Relaxed structures: MnCoPdNi

The amount of Zn in MnCoPdNi was varied, by putting it in place of one Ni atom in cells of 32 and 16 atoms. In each cell the atoms and the lattice relaxed.

Zn substituting for Ni in MnCoPdNi (Pmmm), 12.5% Zn, spin-polarized, relaxed in PBE:
{"group": "Fmmm", "cell": {"a": 7.505, "b": 14.705, "c": 14.851}, "sites": [["Co", "16k", 0.25, 0.126, 0.25], ["Co", "16o", 0.2463, 0.1264, 0.5], ["Mn", "16j", 0.25, 0.25, 0.1247], ["Mn", "16n", 0.245, 0, 0.3722], ["Ni", "4b", 0, 0, 0.5], ["Ni", "8c", 0, 0.25, 0.25], ["Ni", "8h", 0, 0.2496, 0], ["Ni", "8i", 0, 0, 0.2494], ["Pd", "16m", 0, 0.1249, 0.1249], ["Pd", "16m", 0, 0.1256, 0.3747], ["Zn", "4a", 0, 0, 0]]}

Zn substituting for Ni in MnCoPdNi (Pmmm), 25% Zn, spin-polarized, relaxed in PBE:
{"group": "Immm", "cell": {"a": 7.333, "b": 7.414, "c": 7.586}, "sites": [["Co", "8m", 0.2494, 0.5, 0.2473], ["Mn", "8l", 0, 0.2562, 0.2545], ["Ni", "2b", 0, 0.5, 0.5], ["Ni", "2c", 0, 0, 0.5], ["Ni", "2d", 0, 0.5, 0], ["Pd", "8n", 0.2488, 0.2497, 0], ["Zn", "2a", 0, 0, 0]]}
